Relaxed structures: Rh3Co7

The amount of Zn in Rh3Co7 was varied, by putting it in place of one Co atom (site 3 of 4) in cells of 30 and 10 atoms. In each cell the atoms and the lattice relaxed.

Zn substituting for Co (site 3 of 4) in Rh3Co7 (P-6m2), 4.76% Zn, spin-polarized, relaxed in PBEsol:
{"group": "P31m", "cell": {"a": 4.457, "c": 20.367}, "sites": [["Co", "1a", 0, 0, 0.0944], ["Co", "1a", 0, 0, 0.6984], ["Co", "1a", 0, 0, 0.9045], ["Co", "2b", "1/3", "2/3", 0.0936], ["Co", "2b", "1/3", "2/3", 0.3026], ["Co", "2b", "1/3", "2/3", 0.6982], ["Co", "2b", "1/3", "2/3", 0.9046], ["Co", "3c", 0, 0.662, 0.3986], ["Co", "3c", 0, 0.6666, 0.6046], ["Co", "3c", 0, 0.6673, 0.9993], ["Rh", "1a", 0, 0, 0.5009], ["Rh", "2b", "1/3", "2/3", 0.5012], ["Rh", "3c", 0, 0.6639, 0.1961], ["Rh", "3c", 0, 0.6666, 0.8017], ["Zn", "1a", 0, 0, 0.3007]]}

Zn substituting for Co (site 3 of 4) in Rh3Co7 (P-6m2), 14.3% Zn, spin-polarized, relaxed in PBEsol:
10
Lattice="2.5895 0 0 -1.2947 2.2425 0 0 0 20.3671" pbc="T T T"
Co 0 1.495 1.89
Rh 0 0 3.952
Zn 0 1.495 6.128
Co 0 0 8.177
Rh 0 1.495 10.229
Co 0 0 12.325
Co 0 1.495 14.234
Rh 0 0 16.329
Co 0 1.495 18.414
Co 0 0 20.34
